Relaxed structures: SrMn2As2

In SrMn2As2, one As atom in 12 was replaced by Al, P or Ge. All runs used one cell of 30 atoms, in which the atoms and the lattice relaxed.

SrMn2As2 (P-3m1), spin-polarized, not the ground state, relaxed in PBEsol (VASP):
{"group": "P-3m1", "cell": {"a": 3.953, "c": 7.252}, "sites": [["As", "2d", "1/3", "2/3", 0.7156], ["Mn", "2d", "1/3", "2/3", 0.3901], ["Sr", "1a", 0, 0, 0]]}

Al substituting for As in SrMn2As2 (P-3m1), 1 in 12, spin-polarized, not the ground state, relaxed in PBEsol (VASP):
{"group": "P31m", "cell": {"a": 6.855, "c": 14.6}, "sites": [["Al", "1a", 0, 0, 0.3529], ["As", "1a", 0, 0, 0.8581], ["As", "2b", "1/3", "2/3", 0.3584], ["As", "2b", "1/3", "2/3", 0.8581], ["As", "3c", 0, 0.6601, 0.1407], ["As", "3c", 0, 0.6675, 0.644], ["Mn", "1a", 0, 0, 0.1886], ["Mn", "1a", 0, 0, 0.6966], ["Mn", "2b", "1/3", "2/3", 0.1954], ["Mn", "2b", "1/3", "2/3", 0.6965], ["Mn", "3c", 0, 0.6544, 0.3028], ["Mn", "3c", 0, 0.6667, 0.8057], ["Sr", "3c", 0, 0.3322, 0.9994], ["Sr", "3c", 0, 0.3377, 0.503]]}

P substituting for As in SrMn2As2 (P-3m1), 1 in 12, spin-polarized, not the ground state, relaxed in PBEsol (VASP):
{"group": "P31m", "cell": {"a": 6.815, "c": 14.477}, "sites": [["As", "1a", 0, 0, 0.8577], ["As", "2b", "1/3", "2/3", 0.3575], ["As", "2b", "1/3", "2/3", 0.8578], ["As", "3c", 0, 0.6659, 0.6412], ["As", "3c", 0, 0.6688, 0.1437], ["Mn", "1a", 0, 0, 0.1989], ["Mn", "1a", 0, 0, 0.6946], ["Mn", "2b", "1/3", "2/3", 0.1958], ["Mn", "2b", "1/3", "2/3", 0.6948], ["Mn", "3c", 0, 0.6666, 0.8042], ["Mn", "3c", 0, 0.6772, 0.3069], ["P", "1a", 0, 0, 0.354], ["Sr", "3c", 0, 0.3294, 0.4976], ["Sr", "3c", 0, 0.3339, 0.0007]]}

Ge substituting for As in SrMn2As2 (P-3m1), 1 in 12, spin-polarized, not the ground state, relaxed in PBEsol (VASP):
{"group": "P31m", "cell": {"a": 6.845, "c": 14.54}, "sites": [["As", "1a", 0, 0, 0.8579], ["As", "2b", "1/3", "2/3", 0.3581], ["As", "2b", "1/3", "2/3", 0.8578], ["As", "3c", 0, 0.664, 0.1418], ["As", "3c", 0, 0.6669, 0.6428], ["Ge", "1a", 0, 0, 0.3553], ["Mn", "1a", 0, 0, 0.192], ["Mn", "1a", 0, 0, 0.6957], ["Mn", "2b", "1/3", "2/3", 0.1956], ["Mn", "2b", "1/3", "2/3", 0.6956], ["Mn", "3c", 0, 0.6633, 0.3045], ["Mn", "3c", 0, 0.6667, 0.8051], ["Sr", "3c", 0, 0.3329, 0.9998], ["Sr", "3c", 0, 0.3341, 0.5009]]}
